Relaxed structures: Nb5B6

Biaxial strain was applied to Nb5B6 in the (100) plane. Positive strain is tensile. The atoms and the rest of the lattice relaxed, so that the only stress is the imposed one.

Nb5B6 (Cmmm), -0.8% biaxial strain in the (100) plane, relaxed in r2SCAN (VASP):
{"group": "Cmmm", "cell": {"a": 3.168, "b": 22.611, "c": 3.277}, "sites": [["B", "4i", 0, 0.2729, 0], ["B", "4j", 0, 0.0819, 0.5], ["B", "4j", 0, 0.4604, 0.5], ["Nb", "2a", 0, 0, 0], ["Nb", "4i", 0, 0.3856, 0], ["Nb", "4j", 0, 0.1943, 0.5]]}

Nb5B6 (Cmmm), -0.8% biaxial strain in the (100) plane, relaxed in PBEsol (VASP):
{"group": "Cmmm", "cell": {"a": 3.154, "b": 22.495, "c": 3.254}, "sites": [["B", "4i", 0, 0.273, 0], ["B", "4j", 0, 0.0821, 0.5], ["B", "4j", 0, 0.4603, 0.5], ["Nb", "2a", 0, 0, 0], ["Nb", "4i", 0, 0.3855, 0], ["Nb", "4j", 0, 0.1943, 0.5]]}

Nb5B6 (Cmmm), -1.6% biaxial strain in the (100) plane, relaxed in r2SCAN (VASP):
{"group": "Cmmm", "cell": {"a": 3.182, "b": 22.428, "c": 3.251}, "sites": [["B", "4i", 0, 0.2731, 0], ["B", "4j", 0, 0.0821, 0.5], ["B", "4j", 0, 0.4604, 0.5], ["Nb", "2a", 0, 0, 0], ["Nb", "4i", 0, 0.3855, 0], ["Nb", "4j", 0, 0.1943, 0.5]]}

Nb5B6 (Cmmm), -1.6% biaxial strain in the (100) plane, relaxed in PBEsol (VASP):
{"group": "Cmmm", "cell": {"a": 3.168, "b": 22.313, "c": 3.228}, "sites": [["B", "4i", 0, 0.2732, 0], ["B", "4j", 0, 0.0823, 0.5], ["B", "4j", 0, 0.4603, 0.5], ["Nb", "2a", 0, 0, 0], ["Nb", "4i", 0, 0.3853, 0], ["Nb", "4j", 0, 0.1943, 0.5]]}

Nb5B6 (Cmmm), -2.4% biaxial strain in the (100) plane, relaxed in r2SCAN (VASP):
{"group": "Cmmm", "cell": {"a": 3.195, "b": 22.246, "c": 3.224}, "sites": [["B", "4i", 0, 0.2734, 0], ["B", "4j", 0, 0.0823, 0.5], ["B", "4j", 0, 0.4604, 0.5], ["Nb", "2a", 0, 0, 0], ["Nb", "4i", 0, 0.3854, 0], ["Nb", "4j", 0, 0.1943, 0.5]]}

Nb5B6 (Cmmm), -2.4% biaxial strain in the (100) plane, relaxed in PBEsol (VASP):
{"group": "Cmmm", "cell": {"a": 3.182, "b": 22.132, "c": 3.202}, "sites": [["B", "4i", 0, 0.2734, 0], ["B", "4j", 0, 0.0824, 0.5], ["B", "4j", 0, 0.4603, 0.5], ["Nb", "2a", 0, 0, 0], ["Nb", "4i", 0, 0.3852, 0], ["Nb", "4j", 0, 0.1943, 0.5]]}

Nb5B6 (Cmmm), -2.4% biaxial strain in the (100) plane, other dimensions held, relaxed in r2SCAN (VASP):
{"group": "Cmmm", "cell": {"a": 3.154, "b": 22.246, "c": 3.224}, "sites": [["B", "4i", 0, 0.2731, 0], ["B", "4j", 0, 0.0821, 0.5], ["B", "4j", 0, 0.4604, 0.5], ["Nb", "2a", 0, 0, 0], ["Nb", "4i", 0, 0.3854, 0], ["Nb", "4j", 0, 0.1942, 0.5]]}

Nb5B6 (Cmmm), -2.4% biaxial strain in the (100) plane, other dimensions held, relaxed in PBEsol (VASP):
{"group": "Cmmm", "cell": {"a": 3.14, "b": 22.132, "c": 3.202}, "sites": [["B", "4i", 0, 0.2732, 0], ["B", "4j", 0, 0.0823, 0.5], ["B", "4j", 0, 0.4603, 0.5], ["Nb", "2a", 0, 0, 0], ["Nb", "4i", 0, 0.3852, 0], ["Nb", "4j", 0, 0.1942, 0.5]]}
